Nb3Ni20C6 (Fm-3m)

The starting structure is that of V3Ni20B6 (Fm-3m), with V replaced by Nb, and B replaced by C.

Method
VASP relaxed the atoms and the lattice in PBE, with PBE PAW potentials (C, Ni_pv, Nb_pv), a 520 eV cutoff, Gaussian smearing of 0.1 eV and 5×5×5 k-points along the computed cell's own vectors. The spins are collinear and spin–orbit coupling is left out, so no moment has an orbital part. An atom's moment is the part within a sphere round it, so the atoms' moments needn't add up to the cell's.

Computing times, on virtual CPUs of a shared server
Method | k-points | Work | Runs | Total CPU time
PBE (VASP) | 5×5×5 | 1 cell of 29 atoms, relaxed | 2 | 88 min
A total includes any relaxation, mostly from another method's geometry, and further runs for band edges, spin states, other properties or references, whose cells and meshes can differ.

The PBE formation energy is against the pure elements, each relaxed by the same method, and has no fitted corrections. In a test on known compounds, such values lay typically 0.05 eV per atom from measured enthalpies, and over 0.18 in one case of ten.

Structure
The crystal is cubic (Fm-3m). Its 29-atom cell in POSCAR format:
Nb3Ni20C6
1.0
0 5.2549 5.2549
5.2549 0 5.2549
5.2549 5.2549 0
C Ni Nb
6 20 3
Direct
0.7388 0.7388 0.2612
0.2612 0.7388 0.2612
0.7388 0.2612 0.2612
0.2612 0.2612 0.7388
0.7388 0.2612 0.7388
0.2612 0.7388 0.7388
0.614 0.614 0.158
0.614 0.158 0.614
0.158 0.614 0.614
0.614 0.614 0.614
0.386 0.386 0.842
0.386 0.842 0.386
0.842 0.386 0.386
0.386 0.386 0.386
0 0 0.3431
0.6569 0 0.3431
0 0.6569 0.3431
0.6569 0.3431 0
0 0.3431 0
0 0.3431 0.6569
0.3431 0.6569 0
0.3431 0 0.6569
0.3431 0 0
0 0 0.6569
0 0.6569 0
0.6569 0 0
0 0 0
0.75 0.75 0.75
0.25 0.25 0.25

Spin moments in μB, in the same order of atoms:
PBE: 0.00 0.00 0.00 0.00 0.00 0.00 0.00 0.00 0.00 0.00 0.00 0.00 0.00 0.00 0.00 0.00 0.00 0.00 0.00 0.00 0.00 0.00 0.00 0.00 0.00 0.00 0.00 0.00 0.00

Results
Net spin moment of the 29-atom cell: PBE gives 0.00 μB
Formation energy: PBE gives 0.039 eV/atom
Volume: PBE gives 10.01 Å³ per atom

In PBE the state given has no atom with a moment of 0.1 μB or more, and no gap or one of under 0.1 eV. Its spins started with sizes of 1.5 μB on Ni. The crystal was relaxed from a start with parallel spins. No antiparallel start was tried, and one might keep its moments. The relaxation kept the symmetry of the atoms and their starting spins. Any distortions of under 0.02 Å were then averaged out.

As the formation energy is positive, the crystal is unstable against its elements in this method.